Relaxed structures: CdInGaSe4

One point defect at a time was put into CdInGaSe4: In-on-Cd antisite; H interstitial; Li interstitial. The perfect cell has 35 atoms. Its lattice was held, and the atoms relaxed.

A neutral In-on-Cd antisite in CdInGaSe4 (I-4), 35-atom cell, relaxed in PBE:
{"group": "I-4", "cell": {"a": 13.098, "c": 11.567}, "sites": [["Cd", "8g", 0.1009, 0.701, 0.5008], ["Ga", "2b", 0, 0, 0.5], ["Ga", "8g", 0.1001, 0.6972, 0.9997], ["In", "2a", 0, 0, 0], ["In", "2d", 0, 0.5, 0.75], ["In", "8g", 0.0991, 0.2023, 0.2521], ["Se", "8g", 0.0361, 0.3604, 0.1305], ["Se", "8g", 0.042, 0.8334, 0.8661], ["Se", "8g", 0.06, 0.8651, 0.3688], ["Se", "8g", 0.0635, 0.3395, 0.6324], ["Se", "8g", 0.2337, 0.7592, 0.1308]]}

A neutral H interstitial in CdInGaSe4 (I-4), 35-atom cell, relaxed in PBE:
36
Lattice="2.9288 8.7863 -5.7835 8.7863 -2.9288 -5.7835 -2.9288 -8.7863 -5.7835" pbc="T T T"
Cd 8.767 -2.93 -17.33
In 5.835 -2.976 -14.42
Se 7.601 -4.483 -13.135
Se 4.148 -1.437 -13.086
Se 7.577 1.426 -13.097
Ga 2.927 -2.913 -11.557
Cd 5.879 -0.018 -11.587
Ga 8.825 2.938 -11.612
Cd 6.009 -5.671 -11.386
Se 7.264 -1.788 -10.112
Se 7.314 4.113 -10.064
Se 4.379 -10.036 -10.006
Se 4.409 -4.094 -9.984
Se 1.403 -1.734 -10.038
Se 4.474 1.662 -10.008
In 8.964 -0.119 -8.865
In 2.926 -5.859 -8.651
In 2.92 -0.035 -8.69
H 6.413 2.088 -7.854
Se 1.22 -4.376 -7.268
Se 7.105 -4.338 -7.341
Se 4.628 -1.527 -7.288
Se 1.235 1.477 -7.319
Se 4.689 4.354 -7.315
Se -1.169 -7.404 -7.208
Se 7.33 1.283 -6.989
Cd 2.923 -2.965 -5.763
Ga 0.008 -0.038 -5.827
Cd 2.937 2.947 -5.848
Ga 0.037 -5.872 -5.733
Ga 5.67 -0.104 -5.624
Se 1.515 -1.225 -4.282
Se 1.597 4.71 -4.342
Se -1.464 -4.631 -4.221
Se 4.261 1.261 -4.203
In 0.046 -2.918 -2.877

A neutral Li interstitial in CdInGaSe4 (I-4), 35-atom cell, relaxed in PBE:
{"group": "I-4", "cell": {"a": 13.098, "c": 11.567}, "sites": [["Cd", "2a", 0, 0, 0], ["Cd", "8g", 0.0982, 0.7054, 0.5052], ["Ga", "2b", 0, 0, 0.5], ["Ga", "8g", 0.1046, 0.7011, 0.9959], ["In", "2d", 0, 0.5, 0.75], ["In", "8g", 0.1002, 0.1962, 0.2533], ["Li", "2c", 0, 0.5, 0.25], ["Se", "8g", 0.0386, 0.8353, 0.868], ["Se", "8g", 0.0397, 0.3514, 0.1217], ["Se", "8g", 0.0619, 0.8658, 0.3684], ["Se", "8g", 0.0653, 0.3381, 0.6344], ["Se", "8g", 0.2345, 0.7605, 0.1332]]}
